Trigonal Re3S2Se2Te2 from first principles

This crystal was derived from Mo3S2Se2Te2 (P3m1) by replacing Mo by Re.

We optimised the atoms and lattice with plane-wave r2SCAN+D3(BJ) in VASP, keeping the symmetry. We then ran the hybrid HSE06+D3(BJ) (VASP) on the result. For comparison we relaxed it with rev-vdW-DF2 (VASP).

Computing times, on virtual CPUs of a shared Intel Xeon server
Method | k-points | One run
r2SCAN+D3(BJ) (VASP) | 11×11×2 | not given
r2SCAN+D3(BJ) (GPAW) | 11×11×2 | 2.6 min on 8 CPUs
rev-vdW-DF2 (VASP) | 11×11×2 | not given
TASK (VASP) | 11×11×2 | not given
r2SCAN+rVV10 (VASP) | 11×11×2 | not given
HSE06+D3(BJ) (VASP) | 10×10×2 | not given
One run is the wall time to compute the 9-atom cell from scratch, at fixed geometry with those k-points, plus any analysis of its bands, orbitals and charges, which differs between methods. HSE06+D3(BJ) (VASP) takes its exact exchange from every second k-point along each axis.

A machine-learned potential finds that this structure, once disturbed, distorts and gains at least 76 meV per atom. The formation energy's elemental references include the S8 molecule. HSE06+D3(BJ) tends to make a metal's bands too wide and its moments too large, so a GGA is often nearer to measurement. The density of states is a broadened average over interpolated bands, and can be 20% or more from the value at the Fermi level itself.

data_Re3S2Se2Te2
_symmetry_space_group_name_H-M 'P3m1'
_symmetry_Int_Tables_number 156
_cell_length_a 3.374
_cell_length_b 3.374
_cell_length_c 19.772
_cell_angle_alpha 90
_cell_angle_beta 90
_cell_angle_gamma 120
loop_
_atom_site_label
_atom_site_fract_x
_atom_site_fract_y
_atom_site_fract_z
S1 0 0 0.6009
S2 0 0 0.7434
Se1 0.3333 0.6667 0.2866
Se2 0.3333 0.6667 0.4456
Re1 0 0 0.9997
Re2 0 0 0.3663
Re3 0.3333 0.6667 0.6721
Te1 0.3333 0.6667 0.0944
Te2 0.3333 0.6667 0.9061

Formation energy (eV/atom): r2SCAN+D3(BJ) gives −0.077, rev-vdW-DF2 gives −0.048
Volume per atom (Å³): r2SCAN+D3(BJ) gives 21.66, rev-vdW-DF2 gives 21.37
Density of states at E_F (states/eV per atom): r2SCAN+D3(BJ) gives 0.81, HSE06+D3(BJ) gives 0.38, rev-vdW-DF2 gives 0.95

It has no band gap in r2SCAN+D3(BJ), and the states at the Fermi level are mainly Re d. It has none in HSE06+D3(BJ) either.